Relaxed structures: YAgS2

One point defect at a time was put into YAgS2: S vacancy; Y vacancy. The perfect cell has 32 atoms. Its lattice was held, and the atoms relaxed.

A neutral S vacancy in YAgS2 (P-421m), 32-atom cell, relaxed in r2SCAN:
31
Lattice="-6.5455 6.5455 0 -6.5455 -6.5455 0 6.5455 0 8.1845" pbc="T T T"
Ag -6.556 0.017 0.025
Ag -3.29 3.283 0.025
Ag -3.32 -3.309 0.152
Ag 0.036 0.047 0.152
Y -9.822 0.003 0.965
S -5.27 -1.969 1.102
Y -3.277 0.004 1.115
S -7.877 1.962 1.12
S -1.304 1.997 1.102
S -5.234 4.604 1.12
S -1.958 -1.314 3.048
S -8.601 -1.218 3.096
S -4.606 1.333 3.1
Y -6.705 -3.113 3.155
Y -6.584 3.312 3.165
Ag -3.711 -4.167 3.301
Ag 0.894 0.438 3.301
Ag -6.542 0.038 4.324
Ag -3.311 3.27 4.324
Y -3.214 -0.059 5.048
S -1.437 -4.518 5.126
S -5.202 -2.015 5.127
S 1.245 -1.836 5.126
S -1.257 1.929 5.127
Y 3.321 -0.048 5.273
S -4.589 1.316 7.105
Y -0.007 -3.266 7.187
S -1.969 -1.304 7.169
S 1.958 1.315 7.206
Y 0.004 3.269 7.168
S -1.954 5.227 7.254

A neutral S vacancy in YAgS2 (P-421m), 32-atom cell, relaxed in PBEsol:
31
Lattice="-6.4162 6.4162 0 -6.4162 -6.4162 0 6.4162 0 8.1613" pbc="T T T"
Ag -6.432 0.021 0.027
Ag -3.229 3.224 0.027
Ag -3.263 -3.243 0.154
Ag 0.035 0.055 0.154
Y -9.634 0.01 0.932
S -5.173 -1.923 1.129
Y -3.219 0.011 1.08
S -1.285 1.965 1.129
S -7.725 1.921 1.155
S -5.13 4.517 1.155
S -1.922 -1.286 3.021
S -8.421 -1.204 3.059
S -4.526 1.318 3.069
Ag -3.564 -4.106 3.234
Y -6.544 -3.081 3.197
Ag 0.898 0.356 3.234
Y -6.453 3.245 3.202
Ag -6.422 0.034 4.278
Ag -3.242 3.214 4.278
Y -3.166 -0.042 5.003
S -1.416 -4.429 5.129
S 1.221 -1.792 5.129
S -5.106 -1.959 5.153
Y 3.269 -0.061 5.228
S -1.249 1.898 5.153
S -1.934 -1.274 7.119
S -4.507 1.299 7.068
Y -0.012 -3.196 7.208
S 1.914 1.294 7.159
Y -0.003 3.211 7.19
S -1.919 5.127 7.239

A neutral Y vacancy in YAgS2 (P-421m), 32-atom cell, spin-polarized, relaxed in r2SCAN:
{"group": "Imm2", "cell": {"a": 9.257, "b": 9.257, "c": 16.369}, "sites": [["Ag", "8e", 0.2405, 0.2317, 0.7589], ["Ag", "8e", 0.2489, 0.2517, 0.4985], ["S", "4c", 0.1994, 0, 0.4368], ["S", "4c", 0.2009, 0, 0.1893], ["S", "4c", 0.2054, 0, 0.9399], ["S", "4c", 0.212, 0, 0.6771], ["S", "4d", 0, 0.2988, 0.5626], ["S", "4d", 0, 0.2989, 0.0598], ["S", "4d", 0, 0.3002, 0.3119], ["S", "4d", 0, 0.3013, 0.8121], ["Y", "2a", 0, 0, 0.0585], ["Y", "2a", 0, 0, 0.3097], ["Y", "2a", 0, 0, 0.5666], ["Y", "2b", 0, 0.5, 0.1863], ["Y", "2b", 0, 0.5, 0.439], ["Y", "2b", 0, 0.5, 0.6934], ["Y", "2b", 0, 0.5, 0.9325]]}

A neutral Y vacancy in YAgS2 (P-421m), 32-atom cell, spin-polarized, relaxed in PBEsol (doubtful):
{"group": "Imm2", "cell": {"a": 9.074, "b": 9.074, "c": 16.323}, "sites": [["Ag", "8e", 0.2423, 0.2364, 0.754], ["Ag", "8e", 0.2494, 0.253, 0.4987], ["S", "4c", 0.1997, 0, 0.4359], ["S", "4c", 0.2012, 0, 0.1874], ["S", "4c", 0.2035, 0, 0.9358], ["S", "4c", 0.2089, 0, 0.6787], ["S", "4d", 0, 0.2976, 0.8141], ["S", "4d", 0, 0.2987, 0.5655], ["S", "4d", 0, 0.299, 0.3147], ["S", "4d", 0, 0.2997, 0.0635], ["Y", "2a", 0, 0, 0.0545], ["Y", "2a", 0, 0, 0.3081], ["Y", "2a", 0, 0, 0.5641], ["Y", "2b", 0, 0.5, 0.1912], ["Y", "2b", 0, 0.5, 0.4424], ["Y", "2b", 0, 0.5, 0.697], ["Y", "2b", 0, 0.5, 0.9355]]}
